Relaxed structures: WMoO6

In a sheet of WMoO6, every W atom was replaced by Te or Re. Each began in the structure of WMoO6, and the atoms and the in-plane lattice relaxed within its symmetry.

A sheet of WMoO6, relaxed in PBE (VASP):
8
Lattice="3.7237 0 0 0 3.8518 0 0 0 19.3206" pbc="T T F"
O 1.862 1.058 6.445
Mo 1.862 1.174 8.12
O 1.862 2.931 8.371
O 0 0.937 8.66
O 1.862 0.959 10.635
O 0 2.822 10.922
W 0 0.795 11.179
O 0 0.862 12.884

A sheet of TeMoO6, unstable to distortion according to a learned potential, relaxed in PBE (VASP):
8
Lattice="3.7495 0 0 0 3.8403 0 0 0 19.2999" pbc="T T F"
O 1.875 0.996 6.452
Mo 1.875 1.141 8.128
O 1.875 2.895 8.329
O 0 0.92 8.692
O 1.875 0.92 10.504
O 0 2.826 10.758
Te 0 0.899 11.225
O 0 0.905 13.015

A sheet of ReMoO6, held on the lattice of WMoO6, relaxed in PBE (VASP):
8
Lattice="3.724 0 0 0 3.8508 0 0 0 19.3206" pbc="T T F"
O 1.862 0.965 6.449
Mo 1.862 0.976 8.122
O 1.862 2.885 8.355
O 0 0.96 8.803
O 1.862 0.956 10.643
O 0 2.881 10.962
Re 0 0.953 11.087
O 0 0.957 12.794
